Relaxed structures: CsAgCl2

Films of CsAgCl2 with (100) faces were cut to different thicknesses. Each has the bulk's composition, and bare surfaces. The in-plane lattice was held at the bulk's, and all atoms relaxed.

The (100) surface of CsAgCl2 (P4/nmm), 5.0 Å film, relaxed in HSE06 (VASP):
8
Lattice="5.1067 0 0 0 9.9899 0 0 0 15.4831" pbc="T T F"
Cl 0 0.04 6.338
Cl 2.553 6.472 6.598
Ag 2.553 8.996 6.64
Cs 2.553 3.015 6.763
Cs 0 6.975 8.72
Ag 0 0.994 8.844
Cl 0 3.518 8.885
Cl 2.553 9.95 9.145

The (100) surface of CsAgCl2 (P4/nmm), 5.0 Å film, relaxed in PBEsol (VASP):
8
Lattice="4.9661 0 0 0 9.7322 0 0 0 15.4831" pbc="T T F"
Cl 0 9.714 6.369
Cl 2.483 6.27 6.578
Ag 2.483 8.732 6.71
Cs 2.483 2.884 6.786
Cs 0 6.848 8.698
Ag 0 1 8.773
Cl 0 3.462 8.906
Cl 2.483 0.018 9.114

The (100) surface of CsAgCl2 (P4/nmm), 5.0 Å film, relaxed in r2SCAN (VASP):
8
Lattice="5.0604 0 0 0 9.8542 0 0 0 15.4831" pbc="T T F"
Cl 0 0.016 6.332
Cl 2.53 6.358 6.583
Cs 2.53 2.918 6.744
Ag 2.53 8.867 6.667
Cs 0 6.936 8.739
Ag 0 0.987 8.816
Cl 0 3.496 8.9
Cl 2.53 9.839 9.151

The (100) surface of CsAgCl2 (P4/nmm), 5.0 Å film, relaxed in LDA (SIESTA):
8
Lattice="4.8608 0 0 0 9.5652 0 0 0 15.4831" pbc="T T F"
Cl 0 0.028 6.358
Cl 2.43 6.128 6.627
Ag 2.43 8.592 6.691
Cs 2.43 2.805 6.789
Cs 0 6.76 8.694
Ag 0 0.973 8.792
Cl 0 3.438 8.856
Cl 2.43 9.537 9.125

The (100) surface of CsAgCl2 (P4/nmm), 7.4 Å film, relaxed in HSE06 (VASP):
12
Lattice="5.1067 0 0 0 9.9899 0 0 0 17.9661" pbc="T T F"
Cl 0 0.136 6.31
Ag 2.553 8.926 6.523
Cs 2.553 2.998 6.631
Cl 2.553 6.433 6.62
Cl 2.553 0.089 8.983
Ag 0 0.853 8.983
Cl 0 3.451 8.983
Cs 0 6.952 8.983
Cs 2.553 2.998 11.335
Cl 2.553 6.433 11.346
Ag 2.553 8.926 11.443
Cl 0 0.136 11.656

The (100) surface of CsAgCl2 (P4/nmm), 7.4 Å film, relaxed in PBEsol (VASP):
12
Lattice="4.9661 0 0 0 9.7322 0 0 0 17.9661" pbc="T T F"
Cl 0 0.079 6.396
Cl 2.483 6.245 6.64
Ag 2.483 8.686 6.62
Cs 2.483 2.88 6.675
Cl 2.483 0.121 8.983
Ag 0 0.899 8.983
Cl 0 3.422 8.983
Cs 0 6.862 8.983
Cs 2.483 2.88 11.292
Cl 2.483 6.245 11.326
Ag 2.483 8.686 11.346
Cl 0 0.079 11.57

The (100) surface of CsAgCl2 (P4/nmm), 7.4 Å film, relaxed in r2SCAN (VASP):
12
Lattice="5.0604 0 0 0 9.8542 0 0 0 17.9661" pbc="T T F"
Cl 0 0.103 6.328
Cs 2.53 2.916 6.628
Cl 2.53 6.327 6.62
Ag 2.53 8.809 6.551
Cl 2.53 0.107 8.983
Ag 0 0.87 8.983
Cl 0 3.446 8.983
Cs 0 6.942 8.983
Cs 2.53 2.916 11.338
Cl 2.53 6.327 11.347
Ag 2.53 8.809 11.415
Cl 0 0.103 11.638

The (100) surface of CsAgCl2 (P4/nmm), 7.4 Å film, relaxed in LDA (SIESTA):
12
Lattice="4.8608 0 0 0 9.5652 0 0 0 17.9661" pbc="T T F"
Cl 0 0.103 6.413
Ag 2.43 8.528 6.622
Cs 2.43 2.806 6.736
Cl 2.43 6.091 6.733
Cl 2.43 0.091 8.983
Ag 0 0.919 8.983
Cl 0 3.421 8.983
Cs 0 6.79 8.983
Cs 2.43 2.806 11.23
Cl 2.43 6.091 11.234
Ag 2.43 8.528 11.344
Cl 0 0.103 11.553

The (100) surface of CsAgCl2 (P4/nmm), 9.9 Å film, relaxed in HSE06 (VASP):
16
Lattice="5.1067 0 0 0 9.9899 0 0 0 20.4492" pbc="T T F"
Cl 0 0.138 6.232
Ag 2.553 8.97 6.471
Cl 2.553 6.467 6.585
Cs 2.553 3.034 6.668
Ag 0 0.918 8.837
Cs 0 6.992 8.87
Cl 2.553 0.06 8.953
Cl 0 3.481 8.97
Cl 2.553 6.509 11.479
Cl 0 9.93 11.496
Cs 2.553 2.998 11.579
Ag 2.553 9.072 11.612
Cs 0 6.955 13.782
Cl 0 3.523 13.864
Ag 0 1.02 13.978
Cl 2.553 9.852 14.217

The (100) surface of CsAgCl2 (P4/nmm), 9.9 Å film, relaxed in PBEsol (VASP):
16
Lattice="4.9661 0 0 0 9.7322 0 0 0 20.4492" pbc="T T F"
Cl 0 0.069 6.363
Cl 2.483 6.261 6.614
Ag 2.483 8.71 6.607
Cs 2.483 2.898 6.754
Ag 0 0.938 8.883
Cs 0 6.875 8.881
Cl 2.483 0.058 9.003
Cl 0 3.43 9.023
Cl 2.483 6.302 11.426
Cl 0 9.674 11.446
Cs 2.483 2.857 11.568
Ag 2.483 8.795 11.566
Cs 0 6.834 13.695
Ag 0 1.022 13.843
Cl 0 3.471 13.835
Cl 2.483 9.664 14.086

The (100) surface of CsAgCl2 (P4/nmm), 9.9 Å film, relaxed in r2SCAN (VASP):
16
Lattice="5.0604 0 0 0 9.8542 0 0 0 20.4492" pbc="T T F"
Cl 0 0.115 6.265
Ag 2.53 8.85 6.507
Cl 2.53 6.359 6.58
Cs 2.53 2.949 6.682
Ag 0 0.927 8.856
Cs 0 6.966 8.88
Cl 2.53 0.057 8.973
Cl 0 3.469 9.005
Cl 2.53 6.385 11.444
Cl 0 9.797 11.476
Cs 2.53 2.888 11.569
Ag 2.53 8.927 11.593
Cs 0 6.905 13.767
Ag 0 1.004 13.942
Cl 0 3.496 13.869
Cl 2.53 9.739 14.184

The (100) surface of CsAgCl2 (P4/nmm), 9.9 Å film, relaxed in LDA (SIESTA):
16
Lattice="4.8608 0 0 0 9.5652 0 0 0 20.4492" pbc="T T F"
Cl 0 0.122 6.398
Ag 2.43 8.578 6.626
Cl 2.43 6.132 6.736
Cs 2.43 2.852 6.85
Ag 0 0.967 8.907
Cs 0 6.807 8.937
Cl 2.43 0.041 9.027
Cl 0 3.443 9.077
Cl 2.43 6.122 11.373
Cl 0 9.524 11.423
Cs 2.43 2.758 11.512
Ag 2.43 8.598 11.542
Cs 0 6.713 13.599
Cl 0 3.433 13.713
Ag 0 0.987 13.823
Cl 2.43 9.443 14.051
